Relaxed structures: Mg3Cd2HgTe6

One point defect at a time was put into Mg3Cd2HgTe6: Cd vacancy (site 1 of 2); Te vacancy (site 5 of 6); Hg-on-Te antisite (site 5 of 6). The perfect cell has 36 atoms. Its lattice was held, and the atoms relaxed.

Mg3Cd2HgTe6 (Cm), relaxed in r2SCAN:
{"group": "Cm", "cell": {"a": 17.049, "b": 4.612, "c": 10.959, "beta": 105.59}, "sites": [["Cd", "2a", 0.2226, 0, 0.4423], ["Cd", "2a", 0.4438, 0.5, 0.3874], ["Hg", "2a", 0.1103, 0.5, 0.725], ["Mg", "2a", 0.0566, 0.5, 0.1116], ["Mg", "2a", 0.2774, 0, 0.0546], ["Mg", "2a", 0.3891, 0.5, 0.779], ["Te", "2a", 0.0975, 0, 0.5692], ["Te", "2a", 0.1521, 0, 0.1762], ["Te", "2a", 0.2662, 0.5, 0.906], ["Te", "2a", 0.3204, 0.5, 0.5168], ["Te", "2a", 0.4305, 0, 0.232], ["Te", "2a", 0.4837, 0, 0.85]]}

A neutral Cd vacancy (site 1 of 2) in Mg3Cd2HgTe6 (Cm), 36-atom cell, relaxed in r2SCAN:
35
Lattice="2.9487 0 -10.5547 -8.5247 6.9185 -0.0033 8.5247 6.9185 0.0033" pbc="T T T"
Mg -1.009 6.918 -9.978
Mg 7.553 4.627 -9.914
Mg 7.553 9.21 -9.914
Mg 3.613 6.918 -9.353
Mg 3.535 2.306 -9.342
Mg 3.535 11.531 -9.342
Te 5.026 4.601 -8.663
Te -3.501 6.918 -8.7
Te 5.026 9.236 -8.663
Te 1.083 6.918 -8.088
Te 1.082 2.18 -8.011
Te 1.082 11.657 -8.011
Cd 0.844 4.543 -6.505
Cd 0.844 9.294 -6.505
Cd -3.195 6.918 -5.859
Cd 5.486 4.713 -5.833
Cd 5.486 9.124 -5.833
Te 7.094 6.918 -5.195
Te -1.667 4.62 -5.119
Te -1.667 9.217 -5.119
Te -5.817 6.918 -4.747
Te 2.927 4.605 -4.537
Te 2.927 9.232 -4.537
Hg 2.717 2.186 -2.955
Hg 2.717 11.651 -2.955
Hg 2.679 6.918 -2.871
Mg -1.224 4.596 -2.355
Mg 7.267 6.918 -2.417
Mg -1.224 9.241 -2.355
Te 0.184 2.293 -1.59
Te 0.155 6.918 -1.57
Te 0.184 11.544 -1.59
Te -3.708 4.604 -1.007
Te 4.825 6.918 -0.994
Te -3.708 9.232 -1.007

A neutral Cd vacancy (site 1 of 2) in Mg3Cd2HgTe6 (Cm), 36-atom cell, relaxed in PBEsol:
35
Lattice="2.9235 0 -10.4746 -8.4586 6.872 -0.0051 8.4586 6.872 0.0051" pbc="T T T"
Mg -0.995 6.872 -9.914
Mg 7.52 4.595 -9.817
Mg 7.52 9.149 -9.817
Mg 3.487 2.287 -9.251
Mg 3.595 6.872 -9.27
Mg 3.487 11.457 -9.251
Te 4.994 4.562 -8.577
Te -3.473 6.872 -8.624
Te 4.994 9.182 -8.577
Te 1.073 6.872 -8.01
Te 1.068 2.101 -7.867
Te 1.068 11.643 -7.867
Cd 0.834 4.507 -6.462
Cd 0.834 9.237 -6.462
Cd 5.442 4.692 -5.774
Cd -3.201 6.872 -5.811
Cd 5.442 9.052 -5.774
Te 7.086 6.872 -5.213
Te -1.668 4.592 -5.107
Te -1.668 9.153 -5.107
Te -5.824 6.872 -4.756
Te 2.9 4.579 -4.506
Te 2.9 9.165 -4.506
Hg 2.695 2.171 -2.958
Hg 2.695 11.573 -2.958
Hg 2.658 6.872 -2.847
Mg -1.213 4.559 -2.354
Mg 7.211 6.872 -2.433
Mg -1.213 9.186 -2.354
Te 0.196 2.27 -1.582
Te 0.161 6.872 -1.56
Te 0.196 11.474 -1.582
Te -3.691 4.566 -1.02
Te 4.79 6.872 -0.994
Te -3.691 9.178 -1.02

A neutral Te vacancy (site 5 of 6) in Mg3Cd2HgTe6 (Cm), 36-atom cell, relaxed in r2SCAN:
35
Lattice="2.9487 0 -10.5547 -8.5247 6.9185 -0.0033 8.5247 6.9185 0.0033" pbc="T T T"
Mg -1.026 6.918 -10.068
Mg 7.457 4.119 -9.711
Mg 7.457 9.718 -9.711
Mg 3.557 2.287 -9.458
Mg 3.485 6.918 -9.54
Mg 3.557 11.55 -9.458
Te 4.951 4.617 -8.715
Te -3.52 6.918 -8.734
Te 4.951 9.22 -8.715
Te 1.087 2.322 -8.089
Te 1.04 6.918 -8.149
Te 1.087 11.515 -8.089
Cd 0.908 4.667 -6.391
Cd 9.294 6.918 -6.45
Cd 0.908 9.17 -6.391
Cd 5.27 4.517 -5.855
Cd -3.086 6.918 -5.911
Cd 5.27 9.32 -5.855
Te 6.754 6.918 -5.227
Te -1.65 4.612 -5.117
Te -1.65 9.225 -5.117
Te -5.637 6.918 -4.589
Te 2.897 4.85 -4.403
Te 2.897 8.987 -4.403
Hg 2.515 2.415 -3.139
Hg 2.515 11.422 -3.139
Mg 7.249 6.918 -2.509
Mg -1.217 4.741 -2.321
Mg -1.217 9.096 -2.321
Hg 4.313 6.918 -2.045
Te 0.375 6.918 -1.711
Te 0.033 2.291 -1.641
Te 0.033 11.546 -1.641
Te -3.796 4.648 -1.14
Te -3.796 9.189 -1.14

A neutral Te vacancy (site 5 of 6) in Mg3Cd2HgTe6 (Cm), 36-atom cell, relaxed in PBEsol:
35
Lattice="2.9235 0 -10.4746 -8.4586 6.872 -0.0051 8.4586 6.872 0.0051" pbc="T T T"
Mg -1.014 6.872 -9.979
Mg 7.414 4.131 -9.683
Mg 7.414 9.613 -9.683
Mg 3.477 6.872 -9.469
Mg 3.533 2.271 -9.387
Mg 3.533 11.473 -9.387
Te 4.92 4.584 -8.632
Te -3.486 6.872 -8.646
Te 4.92 9.16 -8.632
Te 1.048 6.872 -8.073
Te 1.079 2.305 -8.004
Te 1.079 11.439 -8.004
Cd 9.206 6.872 -6.386
Cd 0.896 4.633 -6.343
Cd 0.896 9.111 -6.343
Cd -3.067 6.872 -5.852
Cd 5.228 4.487 -5.801
Cd 5.228 9.257 -5.801
Te 6.678 6.872 -5.189
Te -1.637 4.584 -5.083
Te -1.637 9.16 -5.083
Te -5.598 6.872 -4.557
Te 2.869 4.816 -4.354
Te 2.869 8.928 -4.354
Hg 2.501 2.38 -3.09
Hg 2.501 11.364 -3.09
Mg 7.033 6.872 -2.446
Mg -1.153 4.719 -2.307
Mg -1.153 9.025 -2.307
Hg 4.095 6.872 -2.097
Te 0.506 6.872 -1.731
Te 0.025 2.25 -1.639
Te 0.025 11.494 -1.639
Te -3.749 4.63 -1.162
Te -3.749 9.114 -1.162

A neutral Hg-on-Te antisite (site 5 of 6) in Mg3Cd2HgTe6 (Cm), 36-atom cell, relaxed in r2SCAN:
36
Lattice="2.9487 0 -10.5547 -8.5247 6.9185 -0.0033 8.5247 6.9185 0.0033" pbc="T T T"
Mg 7.297 9.344 -10.068
Mg -1.124 6.974 -10.004
Mg 7.496 4.407 -9.824
Mg 3.411 6.947 -9.475
Mg 3.515 2.326 -9.441
Mg 3.532 11.509 -9.416
Te 4.943 4.656 -8.753
Te -3.627 6.93 -8.698
Te 4.899 9.206 -8.647
Te 0.945 2.308 -8.266
Te 0.946 6.883 -8.13
Te 1.075 11.411 -8.04
Cd 9.223 6.924 -6.641
Cd 0.812 4.563 -6.463
Cd 0.772 9.109 -6.372
Cd 5.209 4.542 -5.894
Cd -3.187 6.889 -5.888
Cd 5.29 9.231 -5.834
Te 6.784 6.865 -5.197
Te -1.733 4.591 -5.126
Te -1.781 9.208 -5.107
Te 2.803 4.906 -4.502
Te -5.826 6.949 -4.54
Te 2.849 8.934 -4.49
Mg 8.595 6.837 -3.113
Hg 2.761 11.305 -3.089
Hg 2.59 2.594 -3.04
Mg -1.289 4.657 -2.359
Mg -1.301 9.127 -2.339
Te 0.175 6.893 -1.662
Te 0.027 2.26 -1.633
Te 0.186 11.425 -1.637
Hg 3.213 7.863 -1.536
Te -3.785 4.713 -1.062
Te -3.826 9.249 -1.075
Hg 6.014 6.53 -0.583

A neutral Hg-on-Te antisite (site 5 of 6) in Mg3Cd2HgTe6 (Cm), 36-atom cell, relaxed in PBEsol:
36
Lattice="2.9235 0 -10.4746 -8.4586 6.872 -0.0051 8.4586 6.872 0.0051" pbc="T T T"
Mg 7.315 9.125 -10.037
Mg -1.114 6.916 -9.929
Mg 7.477 4.511 -9.805
Mg 3.512 2.328 -9.352
Mg 3.37 6.897 -9.426
Mg 3.52 11.423 -9.35
Te 4.927 4.654 -8.686
Te -3.599 6.881 -8.623
Te 4.895 9.119 -8.626
Te 0.965 2.328 -8.153
Te 0.937 6.845 -8.048
Te 1.078 11.332 -7.966
Cd 9.176 6.883 -6.592
Cd 0.799 4.565 -6.377
Cd 0.76 9.054 -6.306
Cd 5.135 4.534 -5.852
Cd -3.167 6.848 -5.843
Cd 5.201 9.172 -5.825
Te 6.714 6.837 -5.224
Te -1.749 4.549 -5.114
Te -1.792 9.165 -5.095
Te -5.773 6.884 -4.495
Te 2.771 4.902 -4.419
Te 2.814 8.848 -4.421
Mg 8.478 6.802 -3.12
Hg 2.561 2.539 -3.038
Hg 2.671 11.222 -3.034
Mg -1.332 4.615 -2.354
Mg -1.335 9.05 -2.338
Te 0.175 6.833 -1.696
Te 0.013 2.244 -1.614
Hg 3.196 7.596 -1.557
Te 0.117 11.361 -1.631
Te -3.83 9.216 -1.059
Te -3.802 4.618 -1.039
Hg 6.235 6.698 -0.391
